Relaxed structures: Au5Sn

Biaxial strain was applied to Au5Sn in the (0001) plane. Positive strain is tensile. The atoms and the rest of the lattice relaxed, so that the only stress is the imposed one.

Au5Sn (R32), -1.5% biaxial strain in the (0001) plane, relaxed in PBEsol (GPAW) (doubtful: the k-mesh, or the interpolation on it, may be too coarse):
{"group": "R32", "cell": {"a": 5.008, "c": 14.762}, "sites": [["Au", "6c", 0, 0, 0.3301], ["Au", "9e", 0, 0.67, 0.5], ["Sn", "3a", 0, 0, 0]]}

Au5Sn (R32), -0.75% biaxial strain in the (0001) plane, relaxed in r2SCAN (VASP) (doubtful: the k-mesh, or the interpolation on it, may be too coarse):
{"group": "R32", "cell": {"a": 5.079, "c": 14.763}, "sites": [["Au", "6c", 0, 0, 0.3302], ["Au", "9e", 0, 0.6703, 0.5], ["Sn", "3a", 0, 0, 0]]}

Au5Sn (R32), -0.75% biaxial strain in the (0001) plane, relaxed in PBEsol (GPAW) (doubtful: the k-mesh, or the interpolation on it, may be too coarse):
{"group": "R32", "cell": {"a": 5.047, "c": 14.636}, "sites": [["Au", "6c", 0, 0, 0.33], ["Au", "9e", 0, 0.6707, 0.5], ["Sn", "3a", 0, 0, 0]]}

Au5Sn (R32), +0.75% biaxial strain in the (0001) plane, relaxed in r2SCAN (VASP) (doubtful: the k-mesh, or the interpolation on it, may be too coarse):
{"group": "R32", "cell": {"a": 5.156, "c": 14.483}, "sites": [["Au", "6c", 0, 0, 0.33], ["Au", "9e", 0, 0.6721, 0.5], ["Sn", "3a", 0, 0, 0]]}

Au5Sn (R32), +0.75% biaxial strain in the (0001) plane, relaxed in PBEsol (GPAW) (doubtful: the k-mesh, or the interpolation on it, may be too coarse):
{"group": "R32", "cell": {"a": 5.123, "c": 14.387}, "sites": [["Au", "6c", 0, 0, 0.3299], ["Au", "9e", 0, 0.6722, 0.5], ["Sn", "3a", 0, 0, 0]]}

Au5Sn (R32), +1.5% biaxial strain in the (0001) plane, relaxed in PBEsol (GPAW) (doubtful: the k-mesh, or the interpolation on it, may be too coarse):
{"group": "R32", "cell": {"a": 5.161, "c": 14.246}, "sites": [["Au", "6c", 0, 0, 0.33], ["Au", "9e", 0, 0.6729, 0.5], ["Sn", "3a", 0, 0, 0]]}

Au5Sn (R32), +1.5% biaxial strain in the (0001) plane, other dimensions held, relaxed in r2SCAN (VASP) (doubtful: the k-mesh, or the interpolation on it, may be too coarse):
{"group": "R32", "cell": {"a": 5.194, "c": 14.626}, "sites": [["Au", "6c", 0, 0, 0.3292], ["Au", "9e", 0, 0.6733, 0.5], ["Sn", "3a", 0, 0, 0]]}

Au5Sn (R32), +1.5% biaxial strain in the (0001) plane, other dimensions held, relaxed in PBEsol (GPAW) (doubtful: the k-mesh, or the interpolation on it, may be too coarse):
{"group": "R32", "cell": {"a": 5.161, "c": 14.518}, "sites": [["Au", "6c", 0, 0, 0.3293], ["Au", "9e", 0, 0.6732, 0.5], ["Sn", "3a", 0, 0, 0]]}
